Orthorhombic Pd5CoGe3 from first principles

This crystal was modelled from Pd5NiGe3 (Amm2; itself made from Pd2Ge by substitution) by replacing Ni by Co.

Method
VASP relaxed the cell in r2SCAN, with PBE PAW potentials (Co, Ge_d, Pd), a 500 eV cutoff, Gaussian smearing of 0.1 eV. A copy was also relaxed with PBEsol (GPAW) and the machine-learned potential PET-OMat-S.

Computing times, on virtual CPUs of a shared Intel Xeon server
Method | k-points | One run
r2SCAN (VASP) | 9×6×6 | not given
r2SCAN (GPAW) | 9×6×6 | 6.7 min on 8 CPUs
PBEsol (GPAW) | 9×6×6 | 1.7 min on 8 CPUs
r2SCAN+rVV10 (VASP) | 9×6×6 | not given
PET-OMat-S | n/a | under 1 s on 1 CPU
One run is the wall time to compute the 9-atom cell from scratch, at fixed geometry with those k-points, plus any analysis of its bands, orbitals and charges, which differs between methods.

The properties listed below are for a state with no moment on Co. The density of states is a broadened average over interpolated bands, and can be 20% or more from the value at the Fermi level itself.

Structure
The crystal is orthorhombic (Amm2). Its primitive cell in fractional coordinates:
a, b, c = 3.62, 6.5, 6.5 Å; α, β, γ = 121.23°, 90°, 90°
Co 0 0.2574 0.2574
Ge 0 0.6465 0.3275
Ge 0 0.3275 0.6465
Ge 0.5 0.0213 0.0213
Pd 0.5 0.5969 0.5969
Pd 0.5 0.4027 0.0094
Pd 0.5 0.0094 0.4027
Pd 0 0 0.7382
Pd 0 0.7382 0

Stability
At 0 K, PET-OMat-S finds no imaginary vibration in a supercell of 72 atoms.

Properties
Formation energy (eV/atom): r2SCAN gives −0.402, PBEsol gives −0.481, PET-OMat-S gives −0.449
Volume per atom (Å³): r2SCAN gives 14.53, PBEsol gives 14.26, PET-OMat-S gives 14.87
Bulk modulus (GPa): PET-OMat-S gives 152
Density of states at E_F (states/eV per atom): r2SCAN gives 0.46, PBEsol gives 0.50

It has no band gap in r2SCAN, and the states at the Fermi level are mainly Co d and Pd d.